Computed properties of Sr4RhNbO8 (C2/m)

Sr4RhNbO8 was modelled from Sr4RhTaO8 (C2/m; itself made from Sr2IrO4 by substitution) by replacing Ta by Nb.

Method
We optimised the atoms and lattice with plane-wave PBEsol, keeping the symmetry. For comparison we relaxed it with the machine-learned potential MACE-MPA-0 and r2SCAN.

Computing times, on virtual CPUs of a shared Intel Xeon (Granite Rapids) server
Method | k-points | One run
PBEsol | 8×8×4 | 74 s on 1 CPU
r2SCAN | 8×8×4 | 2.4 min on 2 CPUs
MACE-MPA-0 | n/a | under 1 s on 1 CPU
One run is the wall time to compute the 14-atom cell from scratch, at fixed geometry with those k-points, plus any analysis of its bands, orbitals and charges, which differs between methods.

A machine-learned potential finds that this structure, once disturbed, distorts and gains at least 5 meV per atom.

Structure
The crystal is monoclinic (C2/m). Its primitive cell in extended XYZ format, in Å:
14
Lattice="6.5488 -1.9943 0.0047 6.5488 1.9943 0.0047 -2.3387 0 7.4542" pbc="T T T"
O 6.549 0 0.005
O -0.561 0 1.891
O 10.039 0 3.11
O 1.98 0 0.608
O 5.379 0 3.732
O 11.32 0 5.573
O 8.779 0 6.855
O 0.72 0 4.353
Sr 7.748 0 2.263
Sr 4.295 0 1.197
Sr 6.464 0 6.266
Sr 3.011 0 5.201
Rh 0 0 0
Nb -1.169 0 3.727

Properties
Property | PBEsol | MACE-MPA-0 | r2SCAN
Band gap (eV) | 0.12 | n/a | 0.59
Formation energy (eV/atom) | −2.598 | −2.620 | −2.778
Volume per atom (Å³) | 13.91 | 14.74 | 14.18
Bulk modulus (GPa) | n/a | 117 | n/a

Stability
At 0 K, MACE-MPA-0 finds it unstable, with imaginary vibration in a supercell of 56 atoms (down to 73i cm⁻¹).